Crystal record: ZrCr3Al2N2 (P3m1)

ZrCr3Al2N2 was modelled from ZrTi3Al2N2 (P3m1; itself made from Ti2AlN by substitution) by replacing Ti by Cr.

Structure relaxed by PBEsol in the program VASP. Relaxed separately: the machine-learned potential PET-OMat-S.

Computing times, on virtual CPUs of a shared server
Method | k-points | One run
PBEsol (VASP) | 15×15×3 | 3 min on 4 CPUs
PET-OMat-S | n/a | under 1 s on 1 CPU
One run is the wall time to compute the 8-atom cell from scratch, at fixed geometry with those k-points, plus any analysis of its bands, orbitals and charges, which differs between methods.

The density of states is a broadened average over interpolated bands, and can be 20% or more from the value at the Fermi level itself. Bulk ZrCr3Al2N2 was computed with parallel spins. At its relaxed geometry under PBEsol, one antiparallel start ends about 25 meV per magnetic atom higher, and no other order was tried.

data_ZrCr3Al2N2
_symmetry_space_group_name_H-M 'P3m1'
_symmetry_Int_Tables_number 156
_cell_length_a 2.943
_cell_length_b 2.943
_cell_length_c 12.976
_cell_angle_alpha 90
_cell_angle_beta 90
_cell_angle_gamma 120
loop_
_atom_site_label
_atom_site_fract_x
_atom_site_fract_y
_atom_site_fract_z
N1 0 0 0.0075
N2 0 0 0.4741
Al1 0.3333 0.6667 0.2403
Al2 0.6667 0.3333 0.7748
Cr1 0.3333 0.6667 0.9325
Cr2 0.6667 0.3333 0.4035
Cr3 0.6667 0.3333 0.0802
Zr1 0.3333 0.6667 0.5872

Property | PBEsol | PET-OMat-S
Formation energy (eV/atom) | −0.566 | −0.505
Spin moment per atom (μB) | 0.23 | n/a
Volume per atom (Å³) | 12.17 | 12.62
Bulk modulus (GPa) | n/a | 134
Density of states at E_F (states/eV per atom) | 0.76 | n/a

It has no band gap in PBEsol, and the states at the Fermi level are mainly Cr d.

At 0 K, PET-OMat-S finds no imaginary vibration in a supercell of 32 atoms.